Relaxed structures: W2VSnS8

Biaxial strain was applied to W2VSnS8 in the (010) plane. Positive strain is tensile. Indices refer to the conventional cell of the ordered crystal (Imm2). On the hexagonal axes of the simpler crystal in which V and Sn aren't told apart, (010) is of the type {0001}. The atoms and the rest of the lattice relaxed, so that the only stress is the imposed one.

W2VSnS8 (Imm2), spin-polarized, relaxed in r2SCAN+D3(BJ):
{"group": "Imm2", "cell": {"a": 3.266, "b": 24.454, "c": 5.697}, "sites": [["S", "4d", 0, 0.0624, 0.6883], ["S", "4d", 0, 0.1876, 0.3341], ["S", "4d", 0, 0.3121, 0.333], ["S", "4d", 0, 0.4348, 0.6459], ["Sn", "2a", 0, 0, "1/3"], ["V", "2b", 0, 0.5, 0.3312], ["W", "4d", 0, 0.2501, 0.6665]]}

W2VSnS8 (Imm2), spin-polarized, relaxed in rVV10:
{"group": "Imm2", "cell": {"a": 3.315, "b": 24.515, "c": 5.804}, "sites": [["S", "4d", 0, 0.0631, 0.6917], ["S", "4d", 0, 0.1869, 0.3343], ["S", "4d", 0, 0.3128, 0.333], ["S", "4d", 0, 0.4341, 0.6409], ["Sn", "2a", 0, 0, 0.335], ["V", "2b", 0, 0.5, 0.3324], ["W", "4d", 0, 0.2502, 0.6664]]}

W2VSnS8 (Imm2), spin-polarized, relaxed in HSE06+D3(BJ):
{"group": "Imm2", "cell": {"a": 3.228, "b": 23.561, "c": 5.612}, "sites": [["S", "4d", 0, 0.0642, 0.6886], ["S", "4d", 0, 0.1853, 0.3341], ["S", "4d", 0, 0.3144, 0.3323], ["S", "4d", 0, 0.4327, 0.6455], ["Sn", "2a", 0, 0, 0.3331], ["V", "2b", 0, 0.5, 0.3331], ["W", "4d", 0, 0.2502, 0.6663]]}

W2VSnS8 (Imm2), -0.75% biaxial strain in the (010) plane, spin-polarized, relaxed in r2SCAN+D3(BJ):
{"group": "Imm2", "cell": {"a": 3.242, "b": 24.551, "c": 5.655}, "sites": [["S", "4d", 0, 0.0624, 0.3119], ["S", "4d", 0, 0.1876, 0.6658], ["S", "4d", 0, 0.3122, 0.6668], ["S", "4d", 0, 0.4347, 0.3542], ["Sn", "2a", 0, 0, 0.6668], ["V", "2b", 0, 0.5, 0.6691], ["W", "4d", 0, 0.2501, 0.3333]]}

W2VSnS8 (Imm2), -0.75% biaxial strain in the (010) plane, spin-polarized, relaxed in rVV10:
{"group": "Imm2", "cell": {"a": 3.29, "b": 24.62, "c": 5.761}, "sites": [["S", "4d", 0, 0.0631, 0.6913], ["S", "4d", 0, 0.1868, 0.3344], ["S", "4d", 0, 0.3129, 0.3331], ["S", "4d", 0, 0.434, 0.6411], ["Sn", "2a", 0, 0, 0.3351], ["V", "2b", 0, 0.5, 0.332], ["W", "4d", 0, 0.2502, 0.6665]]}

W2VSnS8 (Imm2), -0.75% biaxial strain in the (010) plane, spin-polarized, relaxed in HSE06+D3(BJ):
{"group": "Imm2", "cell": {"a": 3.204, "b": 23.665, "c": 5.571}, "sites": [["S", "4d", 0, 0.0644, 0.3113], ["S", "4d", 0, 0.1853, 0.6656], ["S", "4d", 0, 0.3144, 0.6673], ["S", "4d", 0, 0.4324, 0.3541], ["Sn", "2a", 0, 0, 0.6676], ["V", "2b", 0, 0.5, 0.6689], ["W", "4d", 0, 0.2502, 0.3334]]}

W2VSnS8 (Imm2), -1.5% biaxial strain in the (010) plane, spin-polarized, relaxed in r2SCAN+D3(BJ):
{"group": "Imm2", "cell": {"a": 3.217, "b": 24.651, "c": 5.612}, "sites": [["S", "4d", 0, 0.0625, 0.688], ["S", "4d", 0, 0.1875, 0.3342], ["S", "4d", 0, 0.3123, 0.3333], ["S", "4d", 0, 0.4345, 0.6459], ["Sn", "2a", 0, 0, 0.3331], ["V", "2b", 0, 0.5, 0.3308], ["W", "4d", 0, 0.2501, 0.6667]]}

W2VSnS8 (Imm2), -1.5% biaxial strain in the (010) plane, spin-polarized, relaxed in rVV10:
{"group": "Imm2", "cell": {"a": 3.265, "b": 24.732, "c": 5.717}, "sites": [["S", "4d", 0, 0.0631, 0.6911], ["S", "4d", 0, 0.1868, 0.3344], ["S", "4d", 0, 0.3129, 0.3333], ["S", "4d", 0, 0.4339, 0.6413], ["Sn", "2a", 0, 0, 0.3351], ["V", "2b", 0, 0.5, 0.3316], ["W", "4d", 0, 0.2502, 0.6666]]}

W2VSnS8 (Imm2), -1.5% biaxial strain in the (010) plane, spin-polarized, relaxed in HSE06+D3(BJ):
{"group": "Imm2", "cell": {"a": 3.18, "b": 23.758, "c": 5.529}, "sites": [["S", "4d", 0, 0.0644, 0.6886], ["S", "4d", 0, 0.1852, 0.3345], ["S", "4d", 0, 0.3146, 0.3329], ["S", "4d", 0, 0.4322, 0.6457], ["Sn", "2a", 0, 0, 0.332], ["V", "2b", 0, 0.5, 0.3308], ["W", "4d", 0, 0.2502, 0.6668]]}

W2VSnS8 (Imm2), -2.25% biaxial strain in the (010) plane, spin-polarized, relaxed in r2SCAN+D3(BJ):
{"group": "Imm2", "cell": {"a": 3.193, "b": 24.755, "c": 5.569}, "sites": [["S", "4d", 0, 0.0625, 0.3121], ["S", "4d", 0, 0.1874, 0.6657], ["S", "4d", 0, 0.3124, 0.6666], ["S", "4d", 0, 0.4344, 0.3541], ["Sn", "2a", 0, 0, 0.6672], ["V", "2b", 0, 0.5, 0.6694], ["W", "4d", 0, 0.2501, 0.3332]]}

W2VSnS8 (Imm2), -2.25% biaxial strain in the (010) plane, spin-polarized, relaxed in rVV10:
{"group": "Imm2", "cell": {"a": 3.24, "b": 24.849, "c": 5.674}, "sites": [["S", "4d", 0, 0.0631, 0.6908], ["S", "4d", 0, 0.1868, 0.3345], ["S", "4d", 0, 0.313, 0.3335], ["S", "4d", 0, 0.4337, 0.6415], ["Sn", "2a", 0, 0, 0.3347], ["V", "2b", 0, 0.5, 0.3313], ["W", "4d", 0, 0.2501, 0.6668]]}

W2VSnS8 (Imm2), -2.25% biaxial strain in the (010) plane, spin-polarized, relaxed in HSE06+D3(BJ):
{"group": "Imm2", "cell": {"a": 3.156, "b": 23.879, "c": 5.487}, "sites": [["S", "4d", 0, 0.0645, 0.6881], ["S", "4d", 0, 0.1852, 0.335], ["S", "4d", 0, 0.3146, 0.3335], ["S", "4d", 0, 0.4319, 0.6452], ["Sn", "2a", 0, 0, 0.3313], ["V", "2b", 0, 0.5, 0.3303], ["W", "4d", 0, 0.2502, 0.6674]]}

W2VSnS8 (Imm2), -2.25% biaxial strain in the (010) plane, other dimensions held, spin-polarized, relaxed in r2SCAN+D3(BJ):
{"group": "Imm2", "cell": {"a": 3.193, "b": 24.454, "c": 5.569}, "sites": [["S", "4d", 0, 0.0632, 0.3121], ["S", "4d", 0, 0.1867, 0.6655], ["S", "4d", 0, 0.3131, 0.6666], ["S", "4d", 0, 0.4337, 0.3542], ["Sn", "2a", 0, 0, 0.6673], ["V", "2b", 0, 0.5, 0.6694], ["W", "4d", 0, 0.2501, 0.3331]]}

W2VSnS8 (Imm2), -2.25% biaxial strain in the (010) plane, other dimensions held, spin-polarized, relaxed in rVV10:
{"group": "Imm2", "cell": {"a": 3.24, "b": 24.516, "c": 5.674}, "sites": [["S", "4d", 0, 0.0639, 0.6909], ["S", "4d", 0, 0.186, 0.3347], ["S", "4d", 0, 0.3137, 0.3333], ["S", "4d", 0, 0.433, 0.6414], ["Sn", "2a", 0, 0, 0.3349], ["V", "2b", 0, 0.5, 0.3313], ["W", "4d", 0, 0.2502, 0.6667]]}

W2VSnS8 (Imm2), -2.25% biaxial strain in the (010) plane, other dimensions held, spin-polarized, relaxed in HSE06+D3(BJ):
{"group": "Imm2", "cell": {"a": 3.156, "b": 23.567, "c": 5.487}, "sites": [["S", "4d", 0, 0.0652, 0.6881], ["S", "4d", 0, 0.1844, 0.3351], ["S", "4d", 0, 0.3153, 0.3333], ["S", "4d", 0, 0.4312, 0.6452], ["Sn", "2a", 0, 0, 0.3315], ["V", "2b", 0, 0.5, 0.3304], ["W", "4d", 0, 0.2502, 0.6673]]}
